Relaxed structures: Li3Sb

One point defect at a time was put into Li3Sb: Li vacancy (site 1 of 2); Li vacancy (site 2 of 2); Li-on-Sb antisite. The perfect cell has 32 atoms. Its lattice was held, and the atoms relaxed.

Li3Sb (Pm-3m), relaxed in r2SCAN (VASP):
{"group": "Pm-3m", "cell": {"a": 4.195}, "sites": [["Li", "3d", 0, 0, 0.5], ["Sb", "1b", 0.5, 0.5, 0.5]]}

Li3Sb (Pm-3m), relaxed in PBEsol (VASP):
{"group": "Pm-3m", "cell": {"a": 4.153}, "sites": [["Li", "3d", 0, 0, 0.5], ["Sb", "1b", 0.5, 0.5, 0.5]]}

A neutral Li vacancy (site 1 of 2) in Li3Sb (Pm-3m), 32-atom cell, relaxed in r2SCAN (VASP):
{"group": "Fmmm", "cell": {"a": 8.39, "b": 16.779, "c": 16.779}, "sites": [["Li", "4a", 0, 0, 0], ["Li", "8c", 0, 0.25, 0.25], ["Li", "8h", 0, 0.2466, 0], ["Li", "8i", 0, 0, 0.2517], ["Li", "16k", 0.25, 0.1251, 0.25], ["Li", "16m", 0, 0.1194, 0.3758], ["Li", "16m", 0, 0.1248, 0.127], ["Li", "16o", 0.2498, 0.1179, 0.5], ["Sb", "16j", 0.25, 0.25, 0.1228], ["Sb", "16n", 0.2412, 0, 0.1292]]}

A neutral Li vacancy (site 1 of 2) in Li3Sb (Pm-3m), 32-atom cell, relaxed in PBEsol (VASP):
{"group": "Fmmm", "cell": {"a": 8.306, "b": 16.612, "c": 16.612}, "sites": [["Li", "4a", 0, 0, 0], ["Li", "8c", 0, 0.25, 0.25], ["Li", "8h", 0, 0.2468, 0], ["Li", "8i", 0, 0, 0.2519], ["Li", "16k", 0.25, 0.1262, 0.25], ["Li", "16m", 0, 0.1194, 0.3767], ["Li", "16m", 0, 0.1248, 0.126], ["Li", "16o", 0.2475, 0.1188, 0.5], ["Sb", "16j", 0.25, 0.25, 0.1228], ["Sb", "16n", 0.2424, 0, 0.1293]]}

A neutral Li vacancy (site 2 of 2) in Li3Sb (Pm-3m), 32-atom cell, relaxed in r2SCAN (VASP):
{"group": "I4/mmm", "cell": {"a": 11.865, "c": 8.39}, "sites": [["Li", "2b", 0, 0, 0.5], ["Li", "4c", 0, 0.5, 0], ["Li", "8h", 0.2446, 0.2446, 0.5], ["Li", "16k", 0.1251, 0.3749, 0.25], ["Li", "16m", 0.1241, 0.1241, 0.2289], ["Sb", "8i", 0, 0.2668, 0], ["Sb", "8j", 0, 0.2371, 0.5]]}

A neutral Li vacancy (site 2 of 2) in Li3Sb (Pm-3m), 32-atom cell, relaxed in PBEsol (VASP):
{"group": "I4/mmm", "cell": {"a": 11.746, "c": 8.306}, "sites": [["Li", "2b", 0, 0, 0.5], ["Li", "4c", 0, 0.5, 0], ["Li", "8h", 0.2456, 0.2456, 0.5], ["Li", "16k", 0.1252, 0.3748, 0.25], ["Li", "16m", 0.1238, 0.1238, 0.23], ["Sb", "8i", 0, 0.2652, 0], ["Sb", "8j", 0, 0.2391, 0.5]]}

A neutral Li-on-Sb antisite in Li3Sb (Pm-3m), 32-atom cell, relaxed in r2SCAN (VASP):
{"group": "I4/mmm", "cell": {"a": 11.865, "c": 8.39}, "sites": [["Li", "2b", 0, 0, 0.5], ["Li", "8i", 0, 0.2675, 0], ["Li", "8j", 0, 0.2722, 0.5], ["Li", "16k", 0.1204, 0.3796, 0.25], ["Li", "16m", 0.1402, 0.1402, 0.2112], ["Sb", "2a", 0, 0, 0], ["Sb", "4c", 0, 0.5, 0], ["Sb", "8h", 0.2213, 0.2213, 0.5]]}

A neutral Li-on-Sb antisite in Li3Sb (Pm-3m), 32-atom cell, relaxed in PBEsol (VASP):
{"group": "I4/mmm", "cell": {"a": 11.746, "c": 8.306}, "sites": [["Li", "2b", 0, 0, 0.5], ["Li", "8i", 0, 0.2655, 0], ["Li", "8j", 0, 0.269, 0.5], ["Li", "16k", 0.1217, 0.3783, 0.25], ["Li", "16m", 0.1376, 0.1376, 0.2154], ["Sb", "2a", 0, 0, 0], ["Sb", "4c", 0, 0.5, 0], ["Sb", "8h", 0.2246, 0.2246, 0.5]]}
